Relaxed structures: NbMoAs4

In NbMoAs4, a fraction x of the Nb atoms was replaced by Ta. Every composition used one cell of 12 atoms with 2 of these sites, and the atoms and the lattice relaxed.

TaNbMo2As8 (Pm), relaxed in PBEsol:
{"group": "Pm", "cell": {"a": 7.733, "b": 3.316, "c": 8.636, "beta": 111.95}, "sites": [["As", "1a", 0.2945, 0, 0.3985], ["As", "1a", 0.3827, 0, 0.8581], ["As", "1a", 0.6161, 0, 0.141], ["As", "1a", 0.706, 0, 0.6009], ["As", "1b", 0.1118, 0.5, 0.6459], ["As", "1b", 0.2012, 0.5, 0.0914], ["As", "1b", 0.7989, 0.5, 0.9091], ["As", "1b", 0.8885, 0.5, 0.3549], ["Mo", "1a", 0.0439, 0, 0.8458], ["Mo", "1a", 0.9562, 0, 0.1547], ["Nb", "1b", 0.4577, 0.5, 0.6564], ["Ta", "1b", 0.5424, 0.5, 0.3432]]}

TaNbMo2As8 (Pm), relaxed in HSE06:
{"group": "Pm", "cell": {"a": 7.758, "b": 3.33, "c": 8.605, "beta": 111.96}, "sites": [["As", "1a", 0.2958, 0, 0.3978], ["As", "1a", 0.3829, 0, 0.8594], ["As", "1a", 0.616, 0, 0.1394], ["As", "1a", 0.7045, 0, 0.6023], ["As", "1b", 0.1114, 0.5, 0.6445], ["As", "1b", 0.1985, 0.5, 0.0888], ["As", "1b", 0.8014, 0.5, 0.9116], ["As", "1b", 0.8891, 0.5, 0.3563], ["Mo", "1a", 0.0447, 0, 0.8443], ["Mo", "1a", 0.9554, 0, 0.1562], ["Nb", "1b", 0.4581, 0.5, 0.6575], ["Ta", "1b", 0.5421, 0.5, 0.342]]}

TaMoAs4 (P2/m), relaxed in PBEsol:
{"group": "P2/m", "cell": {"a": 7.726, "b": 3.319, "c": 8.624, "beta": 111.85}, "sites": [["As", "2m", 0.2942, 0, 0.3989], ["As", "2m", 0.3836, 0, 0.8588], ["As", "2n", 0.1118, 0.5, 0.645], ["As", "2n", 0.2012, 0.5, 0.0909], ["Mo", "2m", 0.0443, 0, 0.8456], ["Ta", "2n", 0.4582, 0.5, 0.6566]]}

TaMoAs4 (P2/m), relaxed in HSE06:
{"group": "P2/m", "cell": {"a": 7.76, "b": 3.332, "c": 8.594, "beta": 111.87}, "sites": [["As", "2m", 0.2956, 0, 0.3976], ["As", "2m", 0.3836, 0, 0.8606], ["As", "2n", 0.1113, 0.5, 0.6435], ["As", "2n", 0.1985, 0.5, 0.0882], ["Mo", "2m", 0.0453, 0, 0.844], ["Ta", "2n", 0.4585, 0.5, 0.6577]]}
